Tetragonal K3W2OBr10 from first principles

K3W2OBr10 was derived from K3Re2OBr10 (I4/mmm; itself made from Cs3Re2OCl10 by substitution) by replacing Re by W.

Method
Structure relaxed by PBEsol in the program VASP.

Computing times, on virtual CPUs of a shared server
Method | k-points | One run
PBEsol (VASP) | 5×5×5 | 2.7 min on 8 CPUs
LAK (VASP) | 5×5×5 | 4.1 min on 16 CPUs
One run is the wall time to compute the 16-atom cell from scratch, at fixed geometry with those k-points, plus any analysis of its bands, orbitals and charges, which differs between methods.

A machine-learned potential finds that this structure, once disturbed, distorts and gains at least 13 meV per atom. The density of states is a broadened average over interpolated bands, and can be 20% or more from the value at the Fermi level itself. The orbitals' densities at the program's own Fermi level add up to more than the PBEsol density of states. Two such values in three are over 10% too low, and some by half. The formation energy's elemental references include the Br2 molecule.

Properties
Property | PBEsol
Formation energy (eV/atom) | −1.216
Volume per atom (Å³) | 30.06
Density of states within 0.4 eV of E_F (states/eV per atom) | 0.59

It has no band gap in PBEsol, and the states at the Fermi level are mainly W d. Local-orbital PBE in the program CP2K disagrees on the volume per atom, giving 32.64 Å³. The machine-learned potential MACE-MPA-0 has no result, as it relaxes the crystal to another structure.

Structure
data_K3W2OBr10
_symmetry_space_group_name_H-M 'I4/mmm'
_symmetry_Int_Tables_number 139
_cell_length_a 7.302
_cell_length_b 7.302
_cell_length_c 18.043
_cell_angle_alpha 90
_cell_angle_beta 90
_cell_angle_gamma 90
loop_
_atom_site_label
_atom_site_fract_x
_atom_site_fract_y
_atom_site_fract_z
O1 0 0 0
K1 0 0.5 0.25
K2 0 0 0.5
Br1 0 0 0.2455
Br2 0.2426 0.2426 0.1102
W1 0 0 0.1032